Relaxed structures: DyCu2Si2

In DyCu2Si2, every Si atom was replaced by Ga, Sn or Pb. Each began in the structure of DyCu2Si2, and the atoms and the lattice relaxed within its symmetry.

DyCu2Ga2 (I4/mmm), held on the lattice of DyCu2Si2, spin-polarized, relaxed in PBEsol (VASP):
{"group": "I4/mmm", "cell": {"a": 3.925, "c": 9.934}, "sites": [["Cu", "4d", 0, 0.5, 0.25], ["Dy", "2a", 0, 0, 0], ["Ga", "4e", 0, 0, 0.3802]]}
